Computed properties of AgAuIn2O4 (P-6m2)

The starting structure is that of AgAlO2 (P6_3/mmc), with half of the Ag replaced by Au and Al replaced by In in one ordered arrangement.

How was it computed?
We optimised the atoms and lattice with plane-wave PBEsol, keeping the symmetry. For comparison we relaxed it with the machine-learned potential MACE-MPA-0.

Computing times, on virtual CPUs of a shared Intel Xeon (Granite Rapids) server
Method | k-points | One run
PBEsol | 14×14×3 | 56 s on 1 CPU
r2SCAN | 14×14×3 | 43 s on 1 CPU
MACE-MPA-0 | n/a | under 1 s on 1 CPU
One run is the wall time to compute the 8-atom cell from scratch, at fixed geometry with those k-points, plus any analysis of its bands, orbitals and charges, which differs between methods.

The density of states is a broadened average over interpolated bands, and can be 20% or more from the value at the Fermi level itself. The orbitals' densities at the program's own Fermi level add up to more than the PBEsol density of states. Two such values in three are over 10% too low, and some by half.

Where are the atoms?
The crystal is hexagonal, P-6m2 (No. 187), with a = 3.296 Å, c = 12.450 Å. Its sites are O 2h (1/3, 2/3, 0.1633), 2i (2/3, 1/3, 0.3342); Ag 1f (2/3, 1/3, 1/2); In 2g (0, 0, 0.2486); Au 1c (1/3, 2/3, 0).

What does the calculation predict?
Property | Method and value
Formation energy (eV/atom) | PBEsol gives −1.038, MACE-MPA-0 gives −1.153
Volume per atom (Å³) | PBEsol gives 14.64, MACE-MPA-0 gives 15.57
Bulk modulus (GPa) | PBEsol gives 129, MACE-MPA-0 gives 102
Density of states at E_F (states/eV per atom) | PBEsol gives 0.08
Shear modulus (GPa) | PBEsol gives 32, MACE-MPA-0 gives 34
Highest phonon at Γ (cm⁻¹) | PBEsol gives 643, MACE-MPA-0 gives 558

It has no band gap in PBEsol.

What is known of its stability?
At 0 K, PBEsol finds no imaginary vibration at the zone centre.